Relaxed structures: BiSbSeTe2

Biaxial strain was applied to a sheet of BiSbSeTe2 in its plane. Positive strain is tensile. Only the atoms relaxed in the strained cells.

A sheet of BiSbSeTe2, +0.5% biaxial strain in its plane, relaxed in PBEsol (VASP):
5
Lattice="4.2383 0 0 -2.1191 3.6704 0 0 0 20.3153" pbc="T T F"
Se 2.119 1.223 6.535
Bi 0 2.447 8.023
Te 0 0 10.12
Sb 2.119 1.223 12.088
Te 0 2.447 13.795

A sheet of BiSbSeTe2, +1% biaxial strain in its plane, relaxed in PBEsol (VASP):
5
Lattice="4.2593 0 0 -2.1297 3.6887 0 0 0 20.3153" pbc="T T F"
Se 2.13 1.23 6.555
Bi 0 2.459 8.031
Te 0 0 10.12
Sb 2.13 1.23 12.079
Te 0 2.459 13.776

A sheet of BiSbSeTe2, +1.5% biaxial strain in its plane, relaxed in PBEsol (VASP):
5
Lattice="4.2804 0 0 -2.1402 3.707 0 0 0 20.3153" pbc="T T F"
Se 2.14 1.236 6.575
Bi 0 2.471 8.04
Te 0 0 10.119
Sb 2.14 1.236 12.069
Te 0 2.471 13.757
